Relaxed structures: BeSiCTe

Sheets with different numbers of (0001) layers were taken from layered BeSiCTe, stacked as in the bulk. Indices refer to the conventional cell of the ordered crystal (R3m). Each sheet stands free in vacuum, and its atoms and in-plane lattice relaxed.

A sheet of BeSiCTe (R3m), 1 layer, relaxed in PBE+D3(BJ) (GPAW):
4
Lattice="3.4653 0 0 -1.7326 3.001 0 0 0 16.4688" pbc="T T F"
Te 0 2.001 6.515
Si 0 0 8.126
C 0 0 9.881
Be 1.733 1 9.961

A sheet of BeSiCTe (R3m), 2 layers, relaxed in PBE+D3(BJ) (GPAW):
8
Lattice="3.4415 0 0 -1.7208 2.9804 0 0 0 23.0714" pbc="T T F"
Te 0 1.987 6.657
Si 0 0 8.299
C 0 0 10.059
Be 1.721 0.993 10.143
Te 1.721 0.993 12.93
Si 0 1.987 14.565
C 0 1.987 16.321
Be 0 0 16.403

A sheet of BeSiCTe (R3m), 3 layers, relaxed in PBE+D3(BJ) (GPAW):
12
Lattice="3.44 0 0 -1.72 2.9791 0 0 0 29.6741" pbc="T T F"
Te 0 1.986 6.825
Si 0 0 8.468
C 0 0 10.229
Be 1.72 0.993 10.31
Te 1.72 0.993 13.089
Si 0 1.986 14.725
C 0 1.986 16.486
Be 0 0 16.561
Te 0 0 19.372
Si 1.72 0.993 21.007
C 1.72 0.993 22.763
Be 0 1.986 22.845

A sheet of BeSiCTe (R3m), 4 layers, relaxed in PBE+D3(BJ) (GPAW):
16
Lattice="3.4289 0 0 -1.7145 2.9695 0 0 0 36.2767" pbc="T T F"
Te 0 1.98 6.954
Si 0 0 8.615
C 0 0 10.376
Be 1.714 0.99 10.453
Te 1.714 0.99 13.238
Si 0 1.98 14.888
C 0 1.98 16.65
Be 0 0 16.721
Te 0 0 19.53
Si 1.714 0.99 21.181
C 1.714 0.99 22.942
Be 0 1.98 23.016
Te 0 1.98 25.826
Si 0 0 27.471
C 0 0 29.227
Be 1.714 0.99 29.309
